Relaxed structures: HfSiC2

Biaxial strain was applied to HfSiC2 in the (0001) plane. Positive strain is tensile. Indices refer to the conventional cell of the ordered crystal (R3m). The atoms and the rest of the lattice relaxed, so that the only stress is the imposed one.

HfSiC2 (R3m), -0.5% biaxial strain in the (0001) plane, relaxed in PBEsol (Quantum ESPRESSO):
{"group": "R3m", "cell": {"a": 3.272, "c": 16.76}, "sites": [["C", "3a", 0, 0, 0.5086], ["C", "3a", 0, 0, 0.9889], ["Hf", "3a", 0, 0, 0.3763], ["Si", "3a", 0, 0, 0.8762]]}

HfSiC2 (R3m), -0.5% biaxial strain in the (0001) plane, relaxed in LDA (VASP):
{"group": "R3m", "cell": {"a": 3.243, "c": 16.655}, "sites": [["C", "3a", 0, 0, 0.0109], ["C", "3a", 0, 0, 0.4916], ["Hf", "3a", 0, 0, 0.6235], ["Si", "3a", 0, 0, 0.124]]}

HfSiC2 (R3m), +0.5% biaxial strain in the (0001) plane, relaxed in PBEsol (Quantum ESPRESSO):
{"group": "R3m", "cell": {"a": 3.305, "c": 16.671}, "sites": [["C", "3a", 0, 0, 0.0105], ["C", "3a", 0, 0, 0.4915], ["Hf", "3a", 0, 0, 0.6242], ["Si", "3a", 0, 0, 0.1238]]}

HfSiC2 (R3m), +0.5% biaxial strain in the (0001) plane, relaxed in LDA (VASP):
{"group": "R3m", "cell": {"a": 3.276, "c": 16.564}, "sites": [["C", "3a", 0, 0, 0.5083], ["C", "3a", 0, 0, 0.9897], ["Hf", "3a", 0, 0, 0.376], ["Si", "3a", 0, 0, 0.876]]}

HfSiC2 (R3m), +1% biaxial strain in the (0001) plane, relaxed in PBEsol (Quantum ESPRESSO):
{"group": "R3m", "cell": {"a": 3.321, "c": 16.626}, "sites": [["C", "3a", 0, 0, 0.5085], ["C", "3a", 0, 0, 0.9898], ["Hf", "3a", 0, 0, 0.3755], ["Si", "3a", 0, 0, 0.8763]]}

HfSiC2 (R3m), +1% biaxial strain in the (0001) plane, relaxed in LDA (VASP):
{"group": "R3m", "cell": {"a": 3.292, "c": 16.519}, "sites": [["C", "3a", 0, 0, 0.01], ["C", "3a", 0, 0, 0.4917], ["Hf", "3a", 0, 0, 0.6242], ["Si", "3a", 0, 0, 0.124]]}

HfSiC2 (R3m), +1% biaxial strain in the (0001) plane, other dimensions held, relaxed in PBEsol (Quantum ESPRESSO):
{"group": "R3m", "cell": {"a": 3.321, "c": 16.716}, "sites": [["C", "3a", 0, 0, 0.5084], ["C", "3a", 0, 0, 0.9897], ["Hf", "3a", 0, 0, 0.3756], ["Si", "3a", 0, 0, 0.8764]]}

HfSiC2 (R3m), +1% biaxial strain in the (0001) plane, other dimensions held, relaxed in LDA (VASP):
{"group": "R3m", "cell": {"a": 3.292, "c": 16.61}, "sites": [["C", "3a", 0, 0, 0.0101], ["C", "3a", 0, 0, 0.4918], ["Hf", "3a", 0, 0, 0.6242], ["Si", "3a", 0, 0, 0.1239]]}
